Relaxed structures: PtS

Hydrostatic pressure was applied to PtS. The atoms and the lattice relaxed at each pressure.

PtS (P42/mmc), relaxed in TPSS (VASP):
{"group": "P4_2/mmc", "cell": {"a": 3.51, "c": 6.144}, "sites": [["Pt", "2c", 0, 0.5, 0], ["S", "2e", 0, 0, 0.25]]}

PtS (P42/mmc), at 2.5 GPa, relaxed in PBEsol (Quantum ESPRESSO):
{"group": "P4_2/mmc", "cell": {"a": 3.44, "c": 6.068}, "sites": [["Pt", "2c", 0, 0.5, 0], ["S", "2e", 0, 0, 0.25]]}

PtS (P42/mmc), at 2.5 GPa, relaxed in PBE (VASP):
{"group": "P4_2/mmc", "cell": {"a": 3.496, "c": 6.105}, "sites": [["Pt", "2c", 0, 0.5, 0], ["S", "2e", 0, 0, 0.25]]}

PtS (P42/mmc), at 2.5 GPa, relaxed in TPSS (VASP):
{"group": "P4_2/mmc", "cell": {"a": 3.476, "c": 6.145}, "sites": [["Pt", "2c", 0, 0.5, 0], ["S", "2e", 0, 0, 0.25]]}

PtS (P42/mmc), at 5 GPa, relaxed in PBEsol (Quantum ESPRESSO):
{"group": "P4_2/mmc", "cell": {"a": 3.411, "c": 6.072}, "sites": [["Pt", "2c", 0, 0.5, 0], ["S", "2e", 0, 0, 0.25]]}

PtS (P42/mmc), at 5 GPa, relaxed in PBE (VASP):
{"group": "P4_2/mmc", "cell": {"a": 3.465, "c": 6.105}, "sites": [["Pt", "2c", 0, 0.5, 0], ["S", "2e", 0, 0, 0.25]]}

PtS (P42/mmc), at 5 GPa, relaxed in TPSS (VASP):
{"group": "P4_2/mmc", "cell": {"a": 3.443, "c": 6.148}, "sites": [["Pt", "2c", 0, 0.5, 0], ["S", "2e", 0, 0, 0.25]]}

PtS (P42/mmc), at 7.5 GPa, relaxed in PBEsol (Quantum ESPRESSO):
{"group": "P4_2/mmc", "cell": {"a": 3.383, "c": 6.078}, "sites": [["Pt", "2c", 0, 0.5, 0], ["S", "2e", 0, 0, 0.25]]}

PtS (P42/mmc), at 7.5 GPa, relaxed in PBE (VASP):
{"group": "P4_2/mmc", "cell": {"a": 3.435, "c": 6.106}, "sites": [["Pt", "2c", 0, 0.5, 0], ["S", "2e", 0, 0, 0.25]]}

PtS (P42/mmc), at 7.5 GPa, relaxed in TPSS (VASP):
{"group": "P4_2/mmc", "cell": {"a": 3.412, "c": 6.154}, "sites": [["Pt", "2c", 0, 0.5, 0], ["S", "2e", 0, 0, 0.25]]}

PtS (P42/mmc), at 10 GPa, relaxed in PBEsol (Quantum ESPRESSO):
{"group": "P4_2/mmc", "cell": {"a": 3.356, "c": 6.086}, "sites": [["Pt", "2c", 0, 0.5, 0], ["S", "2e", 0, 0, 0.25]]}

PtS (P42/mmc), at 10 GPa, relaxed in PBE (VASP):
{"group": "P4_2/mmc", "cell": {"a": 3.407, "c": 6.11}, "sites": [["Pt", "2c", 0, 0.5, 0], ["S", "2e", 0, 0, 0.25]]}

PtS (P42/mmc), at 10 GPa, relaxed in TPSS (VASP):
{"group": "P4_2/mmc", "cell": {"a": 3.382, "c": 6.162}, "sites": [["Pt", "2c", 0, 0.5, 0], ["S", "2e", 0, 0, 0.25]]}
